Crystal record: NiPdOSe (Cm)

This crystal was built from CrPdOSe (R3m; itself made from PdCrO2 by substitution) by replacing Cr by Ni.

How was it computed?
LDA: plane-wave DFT (VASP), gave the structure
r2SCAN: meta-GGA DFT (VASP), at the LDA geometry

Computing times, on virtual CPUs of a shared server
Method | k-points | One run
LDA (VASP) | 12×7×5 | 83 s on 4 CPUs
r2SCAN (VASP) | 12×7×5 | 6.2 min on 6 CPUs
One run is the wall time to compute the 8-atom cell from scratch, at fixed geometry with those k-points, plus any analysis of its bands, orbitals and charges, which differs between methods.

To within 0.02 Å, the relaxed crystal has the higher symmetry R3m. A machine-learned potential finds that this structure, once disturbed, distorts and gains at least 20 meV per atom. In a test of crystals so near a higher symmetry, about one in twenty had stopped over 1 meV per atom short of its minimum. The density of states is a broadened average over interpolated bands, and can be 20% or more from the value at the Fermi level itself. The properties listed below are for a state with no moment on Ni.

What does the calculation predict?
Method | Formation energy (eV/atom) | Volume per atom (Å³) | Density of states within 0.4 eV of E_F (states/eV per atom)
LDA | −0.448 | 13.43 | 0.62
r2SCAN | n/a | n/a | 0.54

It has no band gap in LDA, and the states at the Fermi level are mainly Ni d and Pd d. The machine-learned potential PET-OMat-S has no result, as it relaxes the crystal to another structure.

Where are the atoms?
The crystal is monoclinic (Cm). Its 8-atom cell in JSON:
{"lattice_angstrom": [[0.0, -3.0537, 0.0], [-5.2892, 0.0, 0.0141], [1.7453, 0.0, -6.6571]], "species": ["O", "O", "Ni", "Ni", "Se", "Se", "Pd", "Pd"], "fractional": [[0.0, 0.1085, 0.3261], [0.5, 0.6085, 0.3261], [0.5, 0.9885, 0.4654], [0.0, 0.4885, 0.4654], [0.5, 0.3936, 0.6798], [0.0, 0.8936, 0.6798], [0.0, 0.0095, 0.0287], [0.5, 0.5095, 0.0287]]}